Relaxed structures: SiSn

The crystal structure of SiSn was changed from Pmm2 to NiAs type, wurtzite or rocksalt. The composition was held, and the atoms and the lattice relaxed within each structure's symmetry.

SiSn (Pmm2), relaxed in PBEsol (our DFT code):
{"group": "Pmm2", "cell": {"a": 4.183, "b": 4.256, "c": 18.016}, "sites": [["Si", "1a", 0, 0, 0.48], ["Si", "1b", 0, 0.5, 0.2438], ["Si", "1b", 0, 0.5, 0.9422], ["Si", "1c", 0.5, 0, 0.0769], ["Si", "1c", 0.5, 0, 0.4111], ["Si", "1d", 0.5, 0.5, 0.0109], ["Sn", "1a", 0, 0, 0.1615], ["Sn", "1a", 0, 0, 0.8603], ["Sn", "1b", 0, 0.5, 0.5626], ["Sn", "1c", 0.5, 0, 0.7595], ["Sn", "1d", 0.5, 0.5, 0.3279], ["Sn", "1d", 0.5, 0.5, 0.6633]]}

SiSn (Pmm2), relaxed in r2SCAN+D3(BJ)-ATM (our DFT code):
{"group": "Pmm2", "cell": {"a": 4.198, "b": 4.237, "c": 18.05}, "sites": [["Si", "1a", 0, 0, 0.4808], ["Si", "1b", 0, 0.5, 0.2446], ["Si", "1b", 0, 0.5, 0.9408], ["Si", "1c", 0.5, 0, 0.0778], ["Si", "1c", 0.5, 0, 0.4117], ["Si", "1d", 0.5, 0.5, 0.0099], ["Sn", "1a", 0, 0, 0.162], ["Sn", "1a", 0, 0, 0.8583], ["Sn", "1b", 0, 0.5, 0.5637], ["Sn", "1c", 0.5, 0, 0.7593], ["Sn", "1d", 0.5, 0.5, 0.3282], ["Sn", "1d", 0.5, 0.5, 0.6628]]}

SiSn (Pmm2), relaxed in LDA (CP2K):
{"group": "Pmm2", "cell": {"a": 4.152, "b": 4.188, "c": 17.715}, "sites": [["Si", "1a", 0, 0, 0.4822], ["Si", "1b", 0, 0.5, 0.2448], ["Si", "1b", 0, 0.5, 0.9394], ["Si", "1c", 0.5, 0, 0.0776], ["Si", "1c", 0.5, 0, 0.4123], ["Si", "1d", 0.5, 0.5, 0.0091], ["Sn", "1a", 0, 0, 0.1619], ["Sn", "1a", 0, 0, 0.8567], ["Sn", "1b", 0, 0.5, 0.5654], ["Sn", "1c", 0.5, 0, 0.7587], ["Sn", "1d", 0.5, 0.5, 0.3286], ["Sn", "1d", 0.5, 0.5, 0.6633]]}

SiSn (P63/mmc), relaxed in PBEsol (our DFT code):
{"group": "P6_3/mmc", "cell": {"a": 3.77, "c": 7.105}, "sites": [["Si", "2c", "1/3", "2/3", 0.25], ["Sn", "2a", 0, 0, 0]]}

SiSn (P63/mmc), relaxed in r2SCAN+D3(BJ)-ATM (our DFT code):
{"group": "P6_3/mmc", "cell": {"a": 3.875, "c": 6.828}, "sites": [["Si", "2c", "1/3", "2/3", 0.25], ["Sn", "2a", 0, 0, 0]]}

SiSn (P63/mmc), relaxed in LDA (CP2K):
{"group": "P6_3/mmc", "cell": {"a": 3.765, "c": 6.987}, "sites": [["Si", "2c", "1/3", "2/3", 0.25], ["Sn", "2a", 0, 0, 0]]}

SiSn (P63mc), relaxed in r2SCAN+D3(BJ)-ATM (our DFT code):
{"group": "P6_3mc", "cell": {"a": 4.224, "c": 6.969}, "sites": [["Si", "2b", "1/3", "2/3", 0.375], ["Sn", "2b", "1/3", "2/3", 0.001]]}

SiSn (Fm-3m), relaxed in PBEsol (our DFT code):
{"group": "Fm-3m", "cell": {"a": 5.579}, "sites": [["Si", "4b", 0, 0, 0.5], ["Sn", "4a", 0, 0, 0]]}

SiSn (Fm-3m), relaxed in r2SCAN+D3(BJ)-ATM (our DFT code):
{"group": "Fm-3m", "cell": {"a": 5.59}, "sites": [["Si", "4b", 0, 0, 0.5], ["Sn", "4a", 0, 0, 0]]}
